Computed properties of Ta2Nb3VN6 (P-6m2)

The starting structure is that of NbN (P6_3/mmc), with 1/6 of the Nb replaced by V and 1/3 of the Nb replaced by Ta in one ordered arrangement.

Method
Structure relaxed by r2SCAN in our DFT code. Relaxed separately: PBEsol (our DFT code).

Computing times, on virtual CPUs of a shared AMD EPYC server
Method | k-points | One run
r2SCAN (our DFT code) | 14×14×2 | 83 s on 1 CPU
PBEsol (our DFT code) | 14×14×2 | 41 s on 1 CPU
LAK (VASP) | 14×14×2 | not given
HSE06 (our DFT code) | 13×13×2 | 46 s on 6 CPUs
HISS (our DFT code) | 13×13×2 | 48 s on 6 CPUs
PBEsol+DMFT (w2dynamics) | 16×16×2 | not given
One run is the wall time to compute the 12-atom cell from scratch, at fixed geometry with those k-points, plus any analysis of its bands, orbitals and charges, which differs between methods. DMFT's k-points and times are for primitive cells, which can have fewer atoms, and one run covers its bands and all the iterations of its loop.

The resistivity is only the part that phonons cause in a perfect, ordered crystal, by the Boltzmann equation with harmonic phonons and no thermal expansion. In tests, half of 74 compounds measured 1.1 to 2 times r2SCAN's value, or 1.2 to 2.1 times PBEsol's, in part from their defects. A quarter measured more, carbides often several times as much, and a few about a third less than was computed. Spin-orbit coupling is left out, and can matter with Ta: in tests with Ta, W, Re, Ir and Pt, leaving it out put the resistivity 4 to 36% low. The mean over directions is the inverse of the mean conductivity, and is near a polycrystal's value.

Structure
{"space_group": "P-6m2 (No. 187)", "abc_angstrom": [2.938, 2.938, 16.554], "angles": [90, 90, 120], "sites": [["N", "2g", 0, 0, 0.0772], ["N", "2g", 0, 0, 0.2453], ["N", "2g", 0, 0, 0.4152], ["V", "1e", 0.6667, 0.3333, 0], ["Nb", "2i", 0.6667, 0.3333, 0.3306], ["Nb", "1d", 0.3333, 0.6667, 0.5], ["Ta", "2h", 0.3333, 0.6667, 0.1606]]}

Stability
At 0 K, r2SCAN finds no imaginary vibration in a supercell of 600 atoms.

Properties
Property | Method and value
Formation energy (eV/atom) | r2SCAN gives −1.254, PBEsol gives −1.261
Volume per atom (Å³) | r2SCAN gives 10.31, PBEsol gives 10.12
Resistivity from phonons at 300 K (mean over directions), in μΩ cm | r2SCAN gives 29.1, PBEsol gives 24.0
Bulk modulus (GPa) | PBEsol gives 346

It has no band gap in r2SCAN, and the states at the Fermi level are mainly Nb d, Ta d and V d. It has none in HSE06 or HISS either. Dynamical mean-field theory (PBEsol+DMFT in w2dynamics; U = 3.1 eV and J = 0.48 eV on Nb d; U = 5.8 eV and J = 0.64 eV on V d; a static U of 6 eV on N p) describes the paramagnet at 600 K. Such results depend on U and J, and some true Mott insulators stay metals. The paramagnet is a Fermi liquid. It has a mass enhancement of 1.1 and no large unscreened d moment.